Relaxed structures: Ti2TaVSi4

In Ti2TaVSi4, one V atom in 4 was replaced by Zr, Nb or Pb. All runs used one cell of 32 atoms, in which the atoms and the lattice relaxed.

Zr substituting for V in Ti2TaVSi4 (Pmm2), 1 in 4, relaxed in PBE:
{"group": "Fmm2", "cell": {"a": 14.304, "b": 14.934, "c": 8.948}, "sites": [["Si", "8c", 0, 0.1215, 0.374], ["Si", "8c", 0, 0.1215, 0.9265], ["Si", "16e", 0.1237, 0.1238, 0.1501], ["Si", "16e", 0.133, 0.1241, 0.6501], ["Si", "16e", 0.2499, 0.1225, 0.9003], ["Ta", "16e", 0.1251, 0.25, 0.4014], ["Ti", "8b", 0.25, 0.25, 0.1514], ["Ti", "8c", 0, 0.2416, 0.6514], ["Ti", "8d", 0.1275, 0, 0.9042], ["Ti", "8d", 0.1277, 0, 0.3954], ["V", "4a", 0, 0, 0.1499], ["V", "8d", 0.2472, 0, 0.1498], ["Zr", "4a", 0, 0, 0.6496]]}

Nb substituting for V in Ti2TaVSi4 (Pmm2), 1 in 4, relaxed in PBE:
{"group": "Fmm2", "cell": {"a": 14.159, "b": 14.979, "c": 8.916}, "sites": [["Nb", "4a", 0, 0, 0.6504], ["Si", "8c", 0, 0.1213, 0.3857], ["Si", "8c", 0, 0.1213, 0.9148], ["Si", "16e", 0.1241, 0.123, 0.1504], ["Si", "16e", 0.1297, 0.1234, 0.6505], ["Si", "16e", 0.25, 0.1216, 0.9003], ["Ta", "16e", 0.1252, 0.25, 0.4004], ["Ti", "8b", 0.25, 0.25, 0.1504], ["Ti", "8c", 0, 0.2449, 0.6504], ["Ti", "8d", 0.1262, 0, 0.9033], ["Ti", "8d", 0.1262, 0, 0.3976], ["V", "4a", 0, 0, 0.1504], ["V", "8d", 0.2489, 0, 0.1504]]}

Pb substituting for V in Ti2TaVSi4 (Pmm2), 1 in 4, relaxed in PBE:
{"group": "Fmm2", "cell": {"a": 14.498, "b": 14.864, "c": 9.007}, "sites": [["Pb", "4a", 0, 0, 0.6495], ["Si", "8c", 0, 0.1251, 0.9465], ["Si", "8c", 0, 0.1251, 0.3526], ["Si", "16e", 0.1244, 0.125, 0.1496], ["Si", "16e", 0.1394, 0.1258, 0.6497], ["Si", "16e", 0.25, 0.121, 0.3997], ["Ta", "16e", 0.1245, 0.25, 0.8995], ["Ti", "8b", 0.25, 0.25, 0.1495], ["Ti", "8c", 0, 0.2399, 0.6495], ["Ti", "8d", 0.1259, 0, 0.4016], ["Ti", "8d", 0.1259, 0, 0.8973], ["V", "4a", 0, 0, 0.1495], ["V", "8d", 0.2414, 0, 0.1495]]}
